Relaxed structures: LaLuAl2O6

In LaLuAl2O6, every La atom was replaced by Sc or Y. Each began in the structure of LaLuAl2O6, and the atoms and the lattice relaxed within its symmetry.

ScLuAl2O6 (I-42m), unstable to distortion according to a learned potential, relaxed in PBE (VASP):
{"group": "I-42m", "cell": {"a": 5.183, "c": 7.289}, "sites": [["Al", "4d", 0, 0.5, 0.25], ["Lu", "2a", 0, 0, 0], ["O", "4c", 0, 0.5, 0], ["O", "8i", 0.1775, 0.1775, 0.742], ["Sc", "2b", 0, 0, 0.5]]}
